Ni2In2SnSb (P-4m2)

This crystal was built from Au2In2SnSb (P-4m2; itself made from AuIn2 by substitution) by replacing Au by Ni.

Structure relaxed by PBEsol in the program VASP. Relaxed separately: the machine-learned potential MACE-MPA-0.

Computing times, on virtual CPUs of a shared server
Method | k-points | One run
PBEsol (VASP) | 8×8×6 | 2.8 min on 2 CPUs
MACE-MPA-0 | n/a | under 1 s on 1 CPU
One run is the wall time to compute the 6-atom cell from scratch, at fixed geometry with those k-points, plus any analysis of its bands, orbitals and charges, which differs between methods.

The density of states is a broadened average over interpolated bands, and can be 20% or more from the value at the Fermi level itself. The properties listed below are for a state with no moment on Ni.

The crystal is tetragonal (P-4m2). Its primitive cell in extended XYZ format, in Å:
6
Lattice="4.3732 0 0 0 4.3732 0 0 0 6.1613" pbc="T T T"
In 2.187 2.187 3.081
In 0 0 3.081
Sn 2.187 2.187 0
Sb 0 0 0
Ni 2.187 0 4.687
Ni 0 2.187 1.474

Formation energy (eV/atom): PBEsol gives −0.193, MACE-MPA-0 gives −0.152
Volume per atom (Å³): PBEsol gives 19.64, MACE-MPA-0 gives 20.57
Bulk modulus (GPa): MACE-MPA-0 gives 71
Density of states at E_F (states/eV per atom): PBEsol gives 0.44

It has no band gap in PBEsol.

At 0 K, MACE-MPA-0 finds no imaginary vibration in a supercell of 48 atoms.